Relaxed structures: CrSi2

One point defect at a time was put into CrSi2: Cr vacancy; Si-on-Cr antisite. The perfect cell has 27 atoms. Its lattice was held, and the atoms relaxed.

A neutral Cr vacancy in CrSi2 (P6422), 27-atom cell, relaxed in PBE (Quantum ESPRESSO):
{"group": "C2", "cell": {"a": 13.217, "b": 7.631, "c": 7.738, "beta": 124.7}, "sites": [["Cr", "4c", 0.0304, 0.8046, 0.8343], ["Cr", "4c", 0.1376, 0.305, 0.1635], ["Cr", "4c", 0.1666, 0.5553, 0.499], ["Cr", "4c", 0.1931, 0.307, 0.8357], ["Si", "2b", 0, 0.3881, 0.5], ["Si", "2b", 0, 0.7229, 0.5], ["Si", "4c", 0.028, 0.138, 0.8234], ["Si", "4c", 0.029, 0.4717, 0.8333], ["Si", "4c", 0.1371, 0.9747, 0.1636], ["Si", "4c", 0.1383, 0.6383, 0.1643], ["Si", "4c", 0.1657, 0.8925, 0.495], ["Si", "4c", 0.1693, 0.2194, 0.5055], ["Si", "4c", 0.1876, 0.9728, 0.8238], ["Si", "4c", 0.194, 0.6374, 0.834]]}

A neutral Si-on-Cr antisite in CrSi2 (P6422), 27-atom cell, relaxed in PBE (Quantum ESPRESSO):
27
Lattice="0 7.631 0 6.6086 3.8155 0 2.2029 3.8155 -6.3617" pbc="T T T"
Si 8.782 13.964 -6.351
Cr 2.197 7.587 -6.301
Si 6.582 10.08 -6.347
Si 6.595 12.648 -6.35
Si 3.376 4.416 -4.283
Si 7.694 7.02 -4.256
Cr 5.513 5.697 -4.247
Si 3.482 7.098 -4.241
Si 5.575 8.306 -4.241
Cr 3.285 9.557 -4.235
Si 7.981 9.695 -4.241
Si 5.521 10.784 -4.226
Si 7.715 12.162 -4.199
Cr 3.263 5.74 -2.181
Cr 1.058 1.939 -2.088
Si 3.237 3.202 -2.133
Si 5.47 4.439 -2.132
Si 1.007 4.476 -2.136
Si 1.052 7.034 -2.092
Si 5.47 6.995 -2.108
Si 3.283 8.272 -2.103
Cr 5.461 9.509 -2.076
Si 2.197 2.523 -0.018
Cr 4.357 3.79 -0.044
Si 6.617 5.025 -0.028
Si 2.185 5.055 -0.013
Cr 2.208 7.577 -0.032
